Relaxed structures: TaZrRuN3

In TaZrRuN3, every Ta atom was replaced by V or W. Each began in the structure of TaZrRuN3, and the atoms and the lattice relaxed within its symmetry.

TaZrRuN3 (P-6), unstable to distortion according to a learned potential, relaxed in PBEsol (VASP):
{"group": "P-6", "cell": {"a": 5.153, "c": 2.95}, "sites": [["N", "3j", 0.0039, 0.4081, 0], ["Ru", "1f", "2/3", "1/3", 0.5], ["Ta", "1d", "1/3", "2/3", 0.5], ["Zr", "1a", 0, 0, 0]]}

WZrRuN3 (P-6), held on the lattice of TaZrRuN3, relaxed in PBEsol (VASP):
{"group": "P-6", "cell": {"a": 5.153, "c": 2.951}, "sites": [["N", "3j", 0.0114, 0.412, 0], ["Ru", "1f", "2/3", "1/3", 0.5], ["W", "1d", "1/3", "2/3", 0.5], ["Zr", "1a", 0, 0, 0]]}
